Relaxed structures: Hf2ZrS4Se2

In Hf2ZrS4Se2, one Se atom in 8 (next to 3 Hf) was replaced by As or Te. All runs used one cell of 36 atoms, in which the atoms and the lattice relaxed.

Hf2ZrS4Se2 (P3m1), relaxed in r2SCAN+D3(BJ) (our DFT code):
{"group": "P3m1", "cell": {"a": 3.682, "c": 17.95}, "sites": [["Hf", "1a", 0, 0, 0.0023], ["Hf", "1a", 0, 0, 0.6635], ["S", "1b", "1/3", "2/3", 0.081], ["S", "1c", "2/3", "1/3", 0.2475], ["S", "1c", "2/3", "1/3", 0.5861], ["S", "1c", "2/3", "1/3", 0.9237], ["Se", "1b", "1/3", "2/3", 0.417], ["Se", "1b", "1/3", "2/3", 0.753], ["Zr", "1a", 0, 0, 0.3259]]}

Hf2ZrS4Se2 (P3m1), relaxed in rVV10 (our DFT code):
{"group": "P3m1", "cell": {"a": 3.72, "c": 17.905}, "sites": [["Hf", "1a", 0, 0, 0.3367], ["Hf", "1a", 0, 0, 0.9977], ["S", "1b", "1/3", "2/3", 0.9178], ["S", "1c", "2/3", "1/3", 0.0776], ["S", "1c", "2/3", "1/3", 0.4151], ["S", "1c", "2/3", "1/3", 0.754], ["Se", "1b", "1/3", "2/3", 0.2449], ["Se", "1b", "1/3", "2/3", 0.5815], ["Zr", "1a", 0, 0, 0.6748]]}

Hf2ZrS4Se2 (P3m1), relaxed in r2SCAN+rVV10+SOC (our DFT code):
{"group": "P3m1", "cell": {"a": 3.683, "c": 17.964}, "sites": [["Hf", "1a", 0, 0, 0.0021], ["Hf", "1a", 0, 0, 0.6637], ["S", "1b", "1/3", "2/3", 0.0807], ["S", "1c", "2/3", "1/3", 0.2474], ["S", "1c", "2/3", "1/3", 0.5863], ["S", "1c", "2/3", "1/3", 0.9234], ["Se", "1b", "1/3", "2/3", 0.4172], ["Se", "1b", "1/3", "2/3", 0.7532], ["Zr", "1a", 0, 0, 0.326]]}

Hf2ZrS4Se2 (P3m1), relaxed in HSE06+D3(BJ) (our DFT code):
{"group": "P3m1", "cell": {"a": 3.641, "c": 17.327}, "sites": [["Hf", "1a", 0, 0, 0.0023], ["Hf", "1a", 0, 0, 0.6633], ["S", "1b", "1/3", "2/3", 0.0844], ["S", "1c", "2/3", "1/3", 0.2446], ["S", "1c", "2/3", "1/3", 0.5823], ["S", "1c", "2/3", "1/3", 0.9201], ["Se", "1b", "1/3", "2/3", 0.4204], ["Se", "1b", "1/3", "2/3", 0.7565], ["Zr", "1a", 0, 0, 0.3261]]}

Hf2ZrS4Se2 (P3m1), relaxed in optB88-vdW (CP2K):
{"group": "P3m1", "cell": {"a": 3.691, "c": 17.951}, "sites": [["Hf", "1a", 0, 0, 0.3365], ["Hf", "1a", 0, 0, 0.9965], ["S", "1b", "1/3", "2/3", 0.9173], ["S", "1c", "2/3", "1/3", 0.0758], ["S", "1c", "2/3", "1/3", 0.4145], ["S", "1c", "2/3", "1/3", 0.7552], ["Se", "1b", "1/3", "2/3", 0.2458], ["Se", "1b", "1/3", "2/3", 0.5828], ["Zr", "1a", 0, 0, 0.6757]]}

As substituting for Se (next to 3 Hf) in Hf2ZrS4Se2 (P3m1), 1 in 8, relaxed in r2SCAN+D3(BJ) (our DFT code) (doubtful: the k-mesh, or the interpolation on it, may be too coarse):
{"group": "P3m1", "cell": {"a": 7.336, "c": 18.018}, "sites": [["As", "1a", 0, 0, 0.7573], ["Hf", "1b", "1/3", "2/3", 0.0025], ["Hf", "1b", "1/3", "2/3", 0.6635], ["Hf", "3d", 0.33, 0.165, 0.6622], ["Hf", "3d", 0.3334, 0.1667, 0.0028], ["S", "1a", 0, 0, 0.0815], ["S", "1c", "2/3", "1/3", 0.2471], ["S", "1c", "2/3", "1/3", 0.5859], ["S", "1c", "2/3", "1/3", 0.924], ["S", "3d", 0.0002, 0.5001, 0.0815], ["S", "3d", 0.1665, 0.333, 0.924], ["S", "3d", 0.1666, 0.3333, 0.2471], ["S", "3d", 0.168, 0.3359, 0.5851], ["Se", "1a", 0, 0, 0.4168], ["Se", "3d", 0, 0.5, 0.4167], ["Se", "3d", 0.0002, 0.5001, 0.7536], ["Zr", "1b", "1/3", "2/3", 0.3256], ["Zr", "3d", 0.3334, 0.1667, 0.3256]]}

As substituting for Se (next to 3 Hf) in Hf2ZrS4Se2 (P3m1), 1 in 8, relaxed in rVV10 (our DFT code) (doubtful: the k-mesh, or the interpolation on it, may be too coarse):
{"group": "P3m1", "cell": {"a": 7.411, "c": 17.985}, "sites": [["As", "1a", 0, 0, 0.7598], ["Hf", "1b", "1/3", "2/3", 0.0023], ["Hf", "1b", "1/3", "2/3", 0.6632], ["Hf", "3d", 0.3299, 0.165, 0.6618], ["Hf", "3d", 0.3335, 0.1667, 0.003], ["S", "1a", 0, 0, 0.0828], ["S", "1c", "2/3", "1/3", 0.2457], ["S", "1c", "2/3", "1/3", 0.5845], ["S", "1c", "2/3", "1/3", 0.9229], ["S", "3d", 0.0004, 0.5002, 0.0828], ["S", "3d", 0.1664, 0.3327, 0.9228], ["S", "3d", 0.1666, 0.3332, 0.2457], ["S", "3d", 0.168, 0.3361, 0.5838], ["Se", "1a", 0, 0, 0.4182], ["Se", "3d", 0.0001, 0.5, 0.7556], ["Se", "3d", 0.0001, 0.5, 0.4182], ["Zr", "1b", "1/3", "2/3", 0.3249], ["Zr", "3d", 0.3334, 0.1667, 0.325]]}

As substituting for Se (next to 3 Hf) in Hf2ZrS4Se2 (P3m1), 1 in 8, relaxed in r2SCAN+rVV10+SOC (our DFT code) (doubtful: the k-mesh, or the interpolation on it, may be too coarse):
{"group": "P3m1", "cell": {"a": 7.341, "c": 17.986}, "sites": [["As", "1a", 0, 0, 0.757], ["Hf", "1b", "1/3", "2/3", 0.0017], ["Hf", "1b", "1/3", "2/3", 0.6637], ["Hf", "3d", 0.33, 0.165, 0.6629], ["Hf", "3d", 0.3334, 0.1667, 0.0022], ["S", "1a", 0, 0, 0.0811], ["S", "1c", "2/3", "1/3", 0.2471], ["S", "1c", "2/3", "1/3", 0.5862], ["S", "1c", "2/3", "1/3", 0.9233], ["S", "3d", 0.0003, 0.5002, 0.081], ["S", "3d", 0.1664, 0.3328, 0.9232], ["S", "3d", 0.1667, 0.3333, 0.2471], ["S", "3d", 0.1678, 0.3356, 0.5853], ["Se", "1a", 0, 0, 0.4173], ["Se", "3d", 0, 0.5, 0.4173], ["Se", "3d", 0.0005, 0.5002, 0.754], ["Zr", "1b", "1/3", "2/3", 0.3259], ["Zr", "3d", "1/3", "1/6", 0.3259]]}

As substituting for Se (next to 3 Hf) in Hf2ZrS4Se2 (P3m1), 1 in 8, relaxed in HSE06+D3(BJ) (our DFT code) (doubtful: the k-mesh, or the interpolation on it, may be too coarse):
{"group": "P3m1", "cell": {"a": 7.248, "c": 17.377}, "sites": [["As", "1a", 0, 0, 0.7617], ["Hf", "1b", "1/3", "2/3", 0.002], ["Hf", "1b", "1/3", "2/3", 0.6635], ["Hf", "3d", 0.3301, 0.1651, 0.662], ["Hf", "3d", 0.3333, 0.1667, 0.0027], ["S", "1a", 0, 0, 0.085], ["S", "1c", "2/3", "1/3", 0.2442], ["S", "1c", "2/3", "1/3", 0.5822], ["S", "1c", "2/3", "1/3", 0.9203], ["S", "3d", 0.0005, 0.5003, 0.0848], ["S", "3d", 0.1662, 0.3325, 0.92], ["S", "3d", 0.1667, 0.3333, 0.2442], ["S", "3d", 0.1681, 0.3361, 0.5812], ["Se", "1a", 0, 0, 0.4203], ["Se", "3d", 0, 0.5, 0.4203], ["Se", "3d", 0.0001, 0.5, 0.7573], ["Zr", "1b", "1/3", "2/3", 0.3258], ["Zr", "3d", 0.3334, 0.1667, 0.3259]]}

As substituting for Se (next to 3 Hf) in Hf2ZrS4Se2 (P3m1), 1 in 8, relaxed in optB88-vdW (CP2K) (doubtful: the k-mesh, or the interpolation on it, may be too coarse):
{"group": "P3m1", "cell": {"a": 7.356, "c": 18.019}, "sites": [["As", "1a", 0, 0, 0.7594], ["Hf", "1b", "1/3", "2/3", 0.0033], ["Hf", "1b", "1/3", "2/3", 0.6634], ["Hf", "3d", 0.33, 0.165, 0.6625], ["Hf", "3d", 0.3334, 0.1667, 0.0035], ["S", "1a", 0, 0, 0.0828], ["S", "1c", "2/3", "1/3", 0.2446], ["S", "1c", "2/3", "1/3", 0.5854], ["S", "1c", "2/3", "1/3", 0.924], ["S", "3d", 0.0001, 0.5, 0.0828], ["S", "3d", 0.1665, 0.333, 0.9241], ["S", "3d", 0.1666, 0.3332, 0.2446], ["S", "3d", 0.1679, 0.3359, 0.5846], ["Se", "1a", 0, 0, 0.4173], ["Se", "3d", 0.0001, 0.5, 0.4173], ["Se", "3d", 0.0004, 0.5002, 0.7551], ["Zr", "1b", "1/3", "2/3", 0.3242], ["Zr", "3d", 0.3333, 0.1667, 0.3242]]}

Te substituting for Se (next to 3 Hf) in Hf2ZrS4Se2 (P3m1), 1 in 8, relaxed in r2SCAN+D3(BJ) (our DFT code):
{"group": "P3m1", "cell": {"a": 7.383, "c": 18.087}, "sites": [["Hf", "1b", "1/3", "2/3", 0.0054], ["Hf", "1b", "1/3", "2/3", 0.6604], ["Hf", "3d", 0.3336, 0.1668, 0.0049], ["Hf", "3d", 0.3366, 0.1683, 0.6592], ["S", "1a", 0, 0, 0.0825], ["S", "1c", "2/3", "1/3", 0.2481], ["S", "1c", "2/3", "1/3", 0.5826], ["S", "1c", "2/3", "1/3", 0.9266], ["S", "3d", 0.166, 0.332, 0.5839], ["S", "3d", 0.1667, 0.3333, 0.2481], ["S", "3d", 0.1672, 0.3343, 0.9273], ["S", "3d", 0.5003, 0.0006, 0.0829], ["Se", "1a", 0, 0, 0.4159], ["Se", "3d", 0.0001, 0.5, 0.4159], ["Se", "3d", 0.0004, 0.5002, 0.7486], ["Te", "1a", 0, 0, 0.7637], ["Zr", "1b", "1/3", "2/3", 0.3257], ["Zr", "3d", 0.3333, 0.1667, 0.3257]]}

Te substituting for Se (next to 3 Hf) in Hf2ZrS4Se2 (P3m1), 1 in 8, relaxed in rVV10 (our DFT code):
{"group": "P3m1", "cell": {"a": 7.457, "c": 18.041}, "sites": [["Hf", "1b", "1/3", "2/3", 0.0053], ["Hf", "1b", "1/3", "2/3", 0.6607], ["Hf", "3d", 0.3337, 0.1669, 0.0049], ["Hf", "3d", 0.3365, 0.1683, 0.659], ["S", "1a", 0, 0, 0.0837], ["S", "1c", "2/3", "1/3", 0.2466], ["S", "1c", "2/3", "1/3", 0.5814], ["S", "1c", "2/3", "1/3", 0.9252], ["S", "3d", 0.1661, 0.3322, 0.5827], ["S", "3d", 0.1667, 0.3333, 0.2465], ["S", "3d", 0.1672, 0.3343, 0.926], ["S", "3d", 0.5003, 0.0006, 0.0841], ["Se", "1a", 0, 0, 0.4173], ["Se", "3d", 0.0001, 0.5001, 0.4174], ["Se", "3d", 0.0003, 0.5001, 0.7508], ["Te", "1a", 0, 0, 0.7657], ["Zr", "1b", "1/3", "2/3", 0.3249], ["Zr", "3d", 0.3333, 0.1667, 0.325]]}

Te substituting for Se (next to 3 Hf) in Hf2ZrS4Se2 (P3m1), 1 in 8, relaxed in r2SCAN+rVV10+SOC (our DFT code):
{"group": "P3m1", "cell": {"a": 7.382, "c": 18.109}, "sites": [["Hf", "1b", "1/3", "2/3", 0.0052], ["Hf", "1b", "1/3", "2/3", 0.6606], ["Hf", "3d", 0.3336, 0.1668, 0.0046], ["Hf", "3d", 0.3366, 0.1683, 0.6594], ["S", "1a", 0, 0, 0.0823], ["S", "1c", "2/3", "1/3", 0.248], ["S", "1c", "2/3", "1/3", 0.5828], ["S", "1c", "2/3", "1/3", 0.9264], ["S", "3d", 0.166, 0.332, 0.584], ["S", "3d", 0.1667, 0.3333, 0.248], ["S", "3d", 0.1672, 0.3343, 0.9271], ["S", "3d", 0.5003, 0.0006, 0.0827], ["Se", "1a", 0, 0, 0.416], ["Se", "3d", 0.0001, 0.5, 0.416], ["Se", "3d", 0.0004, 0.5002, 0.7487], ["Te", "1a", 0, 0, 0.7639], ["Zr", "1b", "1/3", "2/3", 0.3257], ["Zr", "3d", 0.3333, 0.1667, 0.3258]]}

Te substituting for Se (next to 3 Hf) in Hf2ZrS4Se2 (P3m1), 1 in 8, relaxed in HSE06+D3(BJ) (our DFT code):
{"group": "P3m1", "cell": {"a": 7.297, "c": 17.44}, "sites": [["Hf", "1b", "1/3", "2/3", 0.0053], ["Hf", "1b", "1/3", "2/3", 0.661], ["Hf", "3d", 0.3337, 0.1668, 0.0043], ["Hf", "3d", 0.3365, 0.1683, 0.6593], ["S", "1a", 0, 0, 0.0855], ["S", "1c", "2/3", "1/3", 0.2452], ["S", "1c", "2/3", "1/3", 0.5789], ["S", "1c", "2/3", "1/3", 0.9223], ["S", "3d", 0.1665, 0.3329, 0.5804], ["S", "3d", 0.1666, 0.3332, 0.2451], ["S", "3d", 0.1674, 0.3348, 0.9232], ["S", "3d", 0.5005, 0.0009, 0.086], ["Se", "1a", 0, 0, 0.4194], ["Se", "3d", 0.0002, 0.5001, 0.4194], ["Se", "3d", 0.5001, 0.0002, 0.7528], ["Te", "1a", 0, 0, 0.7671], ["Zr", "1b", "1/3", "2/3", 0.3258], ["Zr", "3d", 0.3333, 0.1667, 0.326]]}

Te substituting for Se (next to 3 Hf) in Hf2ZrS4Se2 (P3m1), 1 in 8, relaxed in optB88-vdW (CP2K):
{"group": "P3m1", "cell": {"a": 7.402, "c": 18.08}, "sites": [["Hf", "1b", "1/3", "2/3", 0.0055], ["Hf", "1b", "1/3", "2/3", 0.6605], ["Hf", "3d", 0.3339, 0.167, 0.0064], ["Hf", "3d", 0.3366, 0.1683, 0.6592], ["S", "1a", 0, 0, 0.0844], ["S", "1c", "2/3", "1/3", 0.2453], ["S", "1c", "2/3", "1/3", 0.582], ["S", "1c", "2/3", "1/3", 0.9271], ["S", "3d", 0.0002, 0.5001, 0.0845], ["S", "3d", 0.1661, 0.3322, 0.5832], ["S", "3d", 0.1667, 0.3333, 0.2453], ["S", "3d", 0.1668, 0.3335, 0.9275], ["Se", "1a", 0, 0, 0.4162], ["Se", "3d", 0.0001, 0.5001, 0.4163], ["Se", "3d", 0.0005, 0.5002, 0.7501], ["Te", "1a", 0, 0, 0.7649], ["Zr", "1b", "1/3", "2/3", 0.3241], ["Zr", "3d", 0.3333, 0.1667, 0.3241]]}
